Relaxed structures: Ba2ZrTiO6

One point defect at a time was put into Ba2ZrTiO6: O vacancy (site 2 of 3); Ba vacancy; Zr interstitial. The perfect cell has 30 atoms. Its lattice was held, and the atoms relaxed.

A neutral O vacancy (site 2 of 3) in Ba2ZrTiO6 (Fm-3m), 30-atom cell, spin-polarized, relaxed in PBEsol:
{"group": "Imm2", "cell": {"a": 5.757, "b": 17.272, "c": 8.142}, "sites": [["Ba", "2b", 0, 0.5, 0.2485], ["Ba", "2b", 0, 0.5, 0.7514], ["Ba", "4d", 0, 0.1688, 0.7493], ["Ba", "4d", 0, 0.1692, 0.2503], ["O", "2a", 0, 0, 0.7549], ["O", "4d", 0, 0.3322, 0.7572], ["O", "4d", 0, 0.3363, 0.2433], ["O", "8e", 0.2401, 0.0798, 0.007], ["O", "8e", 0.2434, 0.2521, 0.0005], ["O", "8e", 0.2457, 0.4153, 0.9944], ["Ti", "2a", 0, 0, 0.9911], ["Ti", "4d", 0, 0.3332, 0.9983], ["Zr", "2a", 0, 0, 0.5053], ["Zr", "4d", 0, 0.3341, 0.5011]]}

A neutral Ba vacancy in Ba2ZrTiO6 (Fm-3m), 30-atom cell, spin-polarized, relaxed in PBEsol:
{"group": "Imm2", "cell": {"a": 5.757, "b": 17.272, "c": 8.142}, "sites": [["Ba", "2a", 0, 0, 0.7515], ["Ba", "4d", 0, 0.3328, 0.2496], ["Ba", "4d", 0, 0.3336, 0.7489], ["O", "2b", 0, 0.5, 0.2494], ["O", "2b", 0, 0.5, 0.762], ["O", "4d", 0, 0.1677, 0.7554], ["O", "4d", 0, 0.1705, 0.2395], ["O", "8e", 0.2362, 0.418, 0.0095], ["O", "8e", 0.2433, 0.2488, 0.9979], ["O", "8e", 0.2481, 0.0884, 0.9937], ["Ti", "2b", 0, 0.5, 0.9934], ["Ti", "4d", 0, 0.1639, 0.0023], ["Zr", "2b", 0, 0.5, 0.5076], ["Zr", "4d", 0, 0.1629, 0.4951]]}

A neutral Zr interstitial in Ba2ZrTiO6 (Fm-3m), 30-atom cell, spin-polarized, relaxed in PBEsol:
31
Lattice="-5.7573 0 0 0 -8.1422 0 -2.8786 -4.0711 8.6358" pbc="T T T"
Zr -3.019 -8.116 0.035
Ba -0.048 -6.166 0.011
O -2.905 -6.094 0.122
Ti -2.727 -4.161 0.114
O -2.865 -2.124 0.119
Zr -4.719 -2.695 0.997
O -0.941 -3.955 1.187
O -4.494 -8.517 1.402
O -1.492 -8.217 1.564
O -3.783 -4.272 1.856
Ti -5.74 -8.279 2.901
O -5.693 -6.327 2.872
Ba -2.824 -6.307 2.997
Zr -5.67 -4.287 3.034
O -5.628 -2.138 2.972
Ba -2.59 -2.029 3.095
O -4.242 -8.241 4.258
O -1.505 -4.164 4.305
O -7.052 -8.213 4.435
O -4.33 -4.14 4.511
O -2.861 -6.102 5.668
Ti -2.861 -4.023 5.693
Ba -5.717 -10.215 5.769
O -2.774 -10.228 5.802
Zr -2.899 -8.174 5.825
Ba -5.886 -6.199 5.751
O -4.498 -8.172 7.131
O -7.269 -4.094 7.144
O -4.434 -3.837 7.114
O -7.372 -8.003 7.679
Ba -3.461 -5.709 8.021
